Trigonal AgLiClBr from first principles

AgLiClBr was modelled from AgCuClBr (P3m1; itself made from CuCl by substitution) by replacing Cu by Li.

The geometry is from PBEsol (VASP, 520 eV cutoff) under symmetry constraints. Values from the machine-learned potential PET-OMat-S follow a separate relaxation.

Computing times, on virtual CPUs of a shared server
Method | k-points | One run
PBEsol (VASP) | 11×11×6 | 3.3 min on 1 CPU
PET-OMat-S | n/a | under 1 s on 1 CPU
One run is the wall time to compute the 4-atom cell from scratch, at fixed geometry with those k-points, plus any analysis of its bands, orbitals and charges, which differs between methods.

The formation energy's elemental references include the Br2 molecule.

The crystal is trigonal, P3m1 (No. 156), with a = 4.159 Å, c = 6.614 Å. Its sites are Cl 1a (0, 0, 0.015); Li 1a (0, 0, 0.368); Br 1b (1/3, 2/3, 0.484); Ag 1b (1/3, 2/3, 0.882). Li has 3 Br at 2.52 and 1 Cl at 2.34 Å; Ag has 1 Br at 2.63 and 3 Cl at 2.56 Å.

Property | PBEsol | PET-OMat-S
Band gap (eV) | 2.10 | n/a
Formation energy (eV/atom) | −1.055 | −1.162
Volume per atom (Å³) | 24.77 | 26.48
Bulk modulus (GPa) | n/a | 24
Harmonic-mean electron mass (m_e) | 0.341 | n/a
Harmonic-mean hole mass (m_e) | 1.23 | n/a

In PBEsol the gap is direct; the valence edge is mainly Ag d and Cl p; the conduction edge is mainly Ag s and Cl s.

At 0 K, PET-OMat-S finds no imaginary vibration in a supercell of 32 atoms.